Relaxed structures: Hf4TiCN4

In Hf4TiCN4, one N atom in 16 was replaced by O or As. All runs used one cell of 40 atoms, in which the atoms and the lattice relaxed.

Hf4TiCN4 (I4/m), relaxed in HSE06:
{"group": "I4/m", "cell": {"a": 7.126, "c": 4.473}, "sites": [["C", "2a", 0, 0, 0], ["Hf", "8h", 0.0992, 0.2957, 0], ["N", "8h", 0.1006, 0.2988, 0.5], ["Ti", "2b", 0, 0, 0.5]]}

O substituting for N in Hf4TiCN4 (I4/m), 1 in 16, relaxed in r2SCAN:
40
Lattice="7.1428 0.0027 4.4811 7.1428 0.0027 -4.4811 0.0027 7.1436 -4.4811" pbc="T T T"
N 6.426 5 -6.721
N 9.29 6.436 -6.737
Hf 7.795 2.128 -4.481
N 5.718 2.843 -4.481
Ti 3.604 3.601 -4.481
Ti 10.774 3.716 -4.481
N 8.588 4.268 -4.481
Hf 6.434 5.032 -4.481
N 4.283 5.734 -4.481
N 11.431 5.723 -4.481
Hf 2.081 6.362 -4.481
Hf 9.24 6.42 -4.481
Ti 7.158 0.007 -2.267
Hf 2.848 1.458 -2.324
N 7.867 2.141 -2.255
Hf 12.824 2.859 -2.262
C 10.713 3.567 -2.256
Hf 8.605 4.288 -2.265
Hf 4.289 5.691 -2.262
N 4.991 0.724 -2.227
Hf 9.991 1.461 -2.157
Hf 5.681 2.856 -2.22
C 3.57 3.564 -2.225
Hf 1.462 4.285 -2.216
N 6.426 5 -2.241
Hf 11.432 5.694 -2.219
N 9.29 6.436 -2.225
C 0.011 0.003 0
C 7.144 0.008 0
Hf 5.093 0.68 0
Hf 12.17 0.69 0
O 2.827 1.399 0
N 10.003 1.448 0
Hf 7.851 2.131 0
N 5.685 2.849 0
N 8.577 4.287 0
Hf 6.429 5.029 0
N 4.991 0.724 2.227
Ti 7.158 0.007 2.267
N 7.867 2.141 2.255

O substituting for N in Hf4TiCN4 (I4/m), 1 in 16, relaxed in PBEsol:
40
Lattice="7.0949 0.0026 4.4581 7.0949 0.0026 -4.4581 0.0026 7.0966 -4.4581" pbc="T T T"
N 6.385 4.982 -6.688
N 9.213 6.394 -6.699
Hf 7.748 2.122 -4.458
N 5.667 2.828 -4.458
Ti 3.577 3.574 -4.458
Ti 10.696 3.681 -4.458
N 8.542 4.242 -4.458
Hf 6.389 4.991 -4.458
N 4.254 5.679 -4.458
N 11.353 5.671 -4.458
Hf 2.08 6.321 -4.458
Hf 9.188 6.378 -4.458
Ti 7.109 0.005 -2.255
Hf 2.83 1.442 -2.304
Hf 8.538 4.26 -2.251
N 4.972 0.716 -2.218
Hf 9.925 1.444 -2.154
N 7.811 2.114 -2.241
Hf 5.651 2.836 -2.21
Hf 12.746 2.839 -2.248
C 3.547 3.542 -2.215
C 10.642 3.545 -2.243
Hf 1.443 4.257 -2.207
N 6.385 4.982 -2.229
Hf 4.262 5.662 -2.249
Hf 11.357 5.665 -2.209
N 9.213 6.394 -2.217
C 0.011 0.003 0
C 7.095 0.008 0
Hf 5.044 0.681 0
Hf 12.081 0.69 0
O 2.812 1.408 0
N 9.937 1.447 0
Hf 7.8 2.124 0
N 5.637 2.833 0
N 8.532 4.257 0
Hf 6.386 4.987 0
N 4.972 0.716 2.218
N 7.811 2.114 2.241
Ti 7.109 0.005 2.255

O substituting for N in Hf4TiCN4 (I4/m), 1 in 16, relaxed in HSE06:
40
Lattice="7.1317 0.0027 4.4719 7.1317 0.0027 -4.4719 0.0027 7.1341 -4.4719" pbc="T T T"
N 6.418 5 -6.708
N 9.269 6.429 -6.724
Hf 7.781 2.126 -4.472
N 5.703 2.841 -4.472
Ti 3.601 3.598 -4.472
Ti 10.763 3.721 -4.472
N 8.582 4.258 -4.472
Hf 6.427 5.026 -4.472
N 4.273 5.723 -4.472
N 11.41 5.709 -4.472
Hf 2.077 6.354 -4.472
Hf 9.225 6.413 -4.472
Ti 7.147 0.011 -2.269
Hf 2.846 1.456 -2.32
N 7.851 2.132 -2.251
Hf 12.804 2.858 -2.259
C 10.697 3.563 -2.255
Hf 8.591 4.278 -2.264
Hf 4.28 5.683 -2.261
N 4.99 0.721 -2.222
Hf 9.978 1.459 -2.152
Hf 5.673 2.855 -2.212
C 3.565 3.56 -2.217
Hf 1.459 4.276 -2.208
N 6.418 5 -2.236
Hf 11.412 5.685 -2.211
N 9.269 6.429 -2.22
C 0.012 0.003 0
C 7.133 0.008 0
Hf 5.083 0.675 0
Hf 12.15 0.685 0
O 2.822 1.395 0
N 9.99 1.451 0
Hf 7.837 2.128 0
N 5.667 2.847 0
N 8.57 4.278 0
Hf 6.423 5.022 0
N 4.99 0.721 2.222
Ti 7.147 0.011 2.269
N 7.851 2.132 2.251

As substituting for N in Hf4TiCN4 (I4/m), 1 in 16, relaxed in r2SCAN:
40
Lattice="7.2311 -0.0036 4.5392 7.2311 -0.0036 -4.5392 -0.0036 7.1965 -4.5392" pbc="T T T"
N 6.498 5.023 -6.808
N 9.394 6.434 -6.803
Hf 7.756 2.158 -4.539
N 5.709 2.889 -4.539
Ti 3.673 3.637 -4.539
Ti 10.966 3.794 -4.539
N 8.658 4.332 -4.539
Hf 6.512 5.061 -4.539
N 4.352 5.736 -4.539
N 11.591 5.791 -4.539
Hf 2.074 6.357 -4.539
Hf 9.358 6.443 -4.539
C 7.29 7.166 -4.539
Hf 2.887 1.469 -2.449
Ti 7.243 -0.002 -2.274
N 5.081 0.719 -2.28
N 7.932 2.157 -2.259
Hf 12.963 2.875 -2.299
C 3.611 3.613 -2.296
Hf 8.705 4.294 -2.296
N 6.498 5.023 -2.27
Hf 4.336 5.735 -2.293
N 9.394 6.434 -2.275
Hf 5.732 2.879 -2.24
C 10.842 3.609 -2.243
Hf 1.474 4.297 -2.244
Hf 11.567 5.731 -2.246
Hf 10.118 1.465 -2.09
Hf 5.242 0.622 0
Hf 12.33 0.668 0
N 10.113 1.434 0
As 2.92 1.53 0
Hf 7.922 2.128 0
N 5.804 2.878 0
N 8.645 4.28 0
Hf 6.505 5.07 0
C 7.219 7.181 0
Ti 7.243 -0.002 2.274
N 5.081 0.719 2.28
N 7.932 2.157 2.259

As substituting for N in Hf4TiCN4 (I4/m), 1 in 16, relaxed in PBEsol:
40
Lattice="7.1801 -0.0019 4.5141 7.1801 -0.0019 -4.5141 -0.002 7.1487 -4.5141" pbc="T T T"
N 6.455 5.005 -6.772
N 9.318 6.4 -6.768
Ti 7.191 7.143 -6.782
Hf 7.701 2.157 -4.514
N 5.654 2.873 -4.514
Ti 3.634 3.607 -4.514
Ti 10.878 3.78 -4.514
N 8.616 4.297 -4.514
Hf 6.465 5.019 -4.514
N 4.318 5.691 -4.514
N 11.513 5.749 -4.514
Hf 2.076 6.313 -4.514
Hf 9.308 6.401 -4.514
C 7.242 7.119 -4.514
Hf 2.861 1.447 -2.434
N 5.055 0.713 -2.264
Hf 12.881 2.856 -2.285
C 3.586 3.588 -2.279
Hf 8.634 4.272 -2.282
N 6.455 5.005 -2.256
Hf 4.312 5.706 -2.281
N 9.318 6.4 -2.261
N 7.875 2.13 -2.249
Hf 5.701 2.858 -2.229
C 10.766 3.586 -2.236
Hf 1.454 4.274 -2.233
Hf 11.492 5.704 -2.233
Ti 7.191 7.143 -2.246
Hf 10.041 1.445 -2.081
Hf 5.202 0.624 0
Hf 12.232 0.676 0
N 10.045 1.442 0
As 2.901 1.531 0
Hf 7.875 2.121 0
N 5.749 2.861 0
N 8.598 4.249 0
Hf 6.461 5.028 0
C 7.172 7.137 0
N 7.875 2.13 2.249
N 5.055 0.713 2.264

As substituting for N in Hf4TiCN4 (I4/m), 1 in 16, relaxed in HSE06:
40
Lattice="7.2224 -0.0044 4.5299 7.2224 -0.0044 -4.5299 -0.0044 7.1844 -4.5299" pbc="T T T"
N 6.493 5.021 -6.794
N 9.376 6.424 -6.79
Hf 7.741 2.153 -4.53
N 5.694 2.886 -4.53
Ti 3.674 3.631 -4.53
Ti 10.966 3.789 -4.53
N 8.651 4.322 -4.53
Hf 6.506 5.053 -4.53
N 4.344 5.721 -4.53
N 11.573 5.771 -4.53
Hf 2.069 6.353 -4.53
Hf 9.344 6.435 -4.53
C 7.28 7.153 -4.53
Hf 2.89 1.465 -2.446
Ti 7.234 0.001 -2.266
N 5.081 0.715 -2.274
N 7.92 2.145 -2.254
Hf 12.946 2.873 -2.294
C 3.607 3.605 -2.29
Hf 8.695 4.279 -2.292
N 6.493 5.021 -2.266
Hf 4.325 5.724 -2.289
N 9.376 6.424 -2.27
Hf 5.723 2.877 -2.236
C 10.829 3.601 -2.24
Hf 1.473 4.283 -2.238
Hf 11.547 5.72 -2.241
Hf 10.113 1.461 -2.084
Hf 5.231 0.615 0
Hf 12.316 0.66 0
N 10.099 1.434 0
As 2.916 1.538 0
Hf 7.907 2.122 0
N 5.791 2.875 0
N 8.641 4.272 0
Hf 6.502 5.062 0
C 7.21 7.169 0
Ti 7.234 0.001 2.266
N 5.081 0.715 2.274
N 7.92 2.145 2.254
